Relaxed structures: BaSe2Te

Superlattices of BaSe2Te and SrSe2Te were built with (100) interfaces. Each has n planes of Ba and then n of Sr, and n was varied. Indices refer to the conventional cell of the ordered crystal (P-421m). Each stands free: its atoms and lattice relaxed, so the two kinds of layer share one in-plane lattice. The two pure crystals are given unstrained, in the same structure.

BaSrSe4Te2 (P-4), 1 + 1 superlattice, relaxed in PBEsol (VASP):
{"group": "P-4", "cell": {"a": 7.382, "c": 3.969}, "sites": [["Ba", "1c", 0.5, 0.5, 0], ["Se", "4h", 0.1898, 0.7024, 0.4958], ["Sr", "1a", 0, 0, 0], ["Te", "2g", 0, 0.5, 0.9303]]}

BaSrSe4Te2 (P-4), 1 + 1 superlattice, relaxed in r2SCAN (VASP):
{"group": "P-4", "cell": {"a": 7.509, "c": 4.135}, "sites": [["Ba", "1c", 0.5, 0.5, 0], ["Se", "4h", 0.1906, 0.7039, 0.5052], ["Sr", "1a", 0, 0, 0], ["Te", "2g", 0, 0.5, 0.8748]]}

BaSrSe4Te2 (P21), 2 + 2 superlattice, relaxed in PBEsol (VASP):
{"group": "P2_1", "cell": {"a": 3.97, "b": 7.381, "c": 14.771, "beta": 90.01}, "sites": [["Ba", "2a", 0.0002, 0.4993, 0.8717], ["Se", "2a", 0.4947, 0.6996, 0.5268], ["Se", "2a", 0.4952, 0.2966, 0.7179], ["Se", "2a", 0.4959, 0.6924, 0.0275], ["Se", "2a", 0.4961, 0.311, 0.2283], ["Sr", "2a", 0.0002, 0.001, 0.6217], ["Te", "2a", 0.0658, 0.0009, 0.873], ["Te", "2a", 0.0727, 0.9991, 0.3769]]}

BaSrSe4Te2 (P21), 2 + 2 superlattice, relaxed in r2SCAN (VASP):
{"group": "P2_1", "cell": {"a": 4.136, "b": 7.507, "c": 15.024, "beta": 90.02}, "sites": [["Ba", "2a", 0.0019, 0.0009, 0.1285], ["Se", "2a", 0.4931, 0.7047, 0.718], ["Se", "2a", 0.4939, 0.2991, 0.5262], ["Se", "2a", 0.4961, 0.69, 0.2293], ["Se", "2a", 0.4971, 0.3063, 0.027], ["Sr", "2a", 0.0024, 0.4988, 0.3783], ["Te", "2a", 0.1247, 0.5007, 0.6227], ["Te", "2a", 0.1259, 0.4993, 0.1271]]}

SrSe2Te (P-421m), relaxed in PBEsol (VASP):
{"group": "P-42_1m", "cell": {"a": 7.306, "c": 3.92}, "sites": [["Se", "4e", 0.1994, 0.6994, 0.4931], ["Sr", "2a", 0, 0, 0], ["Te", "2c", 0, 0.5, 0.9321]]}

SrSe2Te (P-421m), relaxed in r2SCAN (VASP):
{"group": "P-42_1m", "cell": {"a": 7.424, "c": 4.058}, "sites": [["Se", "4e", 0.1997, 0.6997, 0.5011], ["Sr", "2a", 0, 0, 0], ["Te", "2c", 0, 0.5, 0.8815]]}
